Pr2Mn15Ga2 (R-3m)

The starting structure is that of Sm2Fe15Al2 (R-3m), with Sm replaced by Pr, Fe replaced by Mn, and Al replaced by Ga.

Method
VASP relaxed the atoms and the lattice in PBE, with PBE PAW potentials (Mn_pv, Ga_d, Pr_3), a 520 eV cutoff, Gaussian smearing of 0.1 eV and 4×4×4 k-points along the computed cell's own vectors. The spins are collinear and spin–orbit coupling is left out, so no moment has an orbital part. An atom's moment is the part within a sphere round it, so the atoms' moments needn't add up to the cell's. In a test, such moments on V to Ni lay typically 0.2 to 0.4 μB from measured ordered moments. In a test, a search of spin orders like the one below ended with antiparallel spins for three in four known antiferromagnets, and with parallel ones for seven in eight ferromagnets.

Computing times, on virtual CPUs of a shared server
Method | k-points | Work | Runs | Total CPU time
PBE (VASP) | 4×4×4 | 1 cell of 19 atoms, relaxed | 5 | 4.8 h
A total includes any relaxation, mostly from another method's geometry, and further runs for band edges, spin states, other properties or references, whose cells and meshes can differ.

The 4f electrons of Pr are frozen in the core, as in Pr³⁺, so no computed moment includes theirs. By Hund's rules the free ion has 3.2 μB, from spin and orbit together, and a crystal's field can lower that. The PBE formation energy is against the pure elements, each relaxed by the same method, and has no fitted corrections. In a test on known compounds, such values lay typically 0.05 eV per atom from measured enthalpies, and over 0.18 in one case of ten.

Structure
The crystal is trigonal (R-3m). Its 19-atom cell in fractional coordinates:
a, b, c = 6.446, 6.446, 6.446 Å; α, β, γ = 85.66°, 85.66°, 85.66°
Mn 0 0.5 0
Mn 0 0 0.5
Mn 0.5 0 0
Mn 0.2712 0 0.7288
Mn 0.7288 0.2712 0
Mn 0 0.7288 0.2712
Mn 0.2712 0.7288 0
Mn 0 0.2712 0.7288
Mn 0.7288 0 0.2712
Mn 0.3544 0.8727 0.3544
Mn 0.3544 0.3544 0.8727
Mn 0.8727 0.3544 0.3544
Mn 0.6456 0.1273 0.6456
Mn 0.6456 0.6456 0.1273
Mn 0.1273 0.6456 0.6456
Ga 0.8919 0.8919 0.8919
Ga 0.1081 0.1081 0.1081
Pr 0.6434 0.6434 0.6434
Pr 0.3566 0.3566 0.3566

Spin moments in μB, without the 4f electrons of Pr, in the same order of atoms:
PBE: 0.20 0.20 0.20 −1.16 −1.16 −1.16 −1.16 −1.16 −1.16 2.59 2.59 2.59 2.59 2.59 2.59 −0.03 −0.03 −0.10 −0.10

Results
Net spin moment of the 19-atom cell, without the 4f electrons of Pr: PBE gives 9.00 μB
Formation energy: PBE gives 0.053 eV/atom
Volume: PBE gives 13.98 Å³ per atom

In PBE the state given has antiparallel spins that don't cancel, and no gap or one of under 0.1 eV. Its spins started with sizes of 4 μB on Mn. The crystal was first relaxed from a start with parallel spins, and two other patterns of signs were then tried at that geometry. The first state is the one given. The nearest other had antiparallel spins that don't cancel, with a net moment of 6.26 μB for this cell, and lay 13 meV per atom of Mn above it. An order that wasn't tried may lie lower. The relaxation kept the symmetry of the atoms and their starting spins. Any distortions of under 0.02 Å were then averaged out.

As the formation energy is positive, the crystal is unstable against its elements in this method.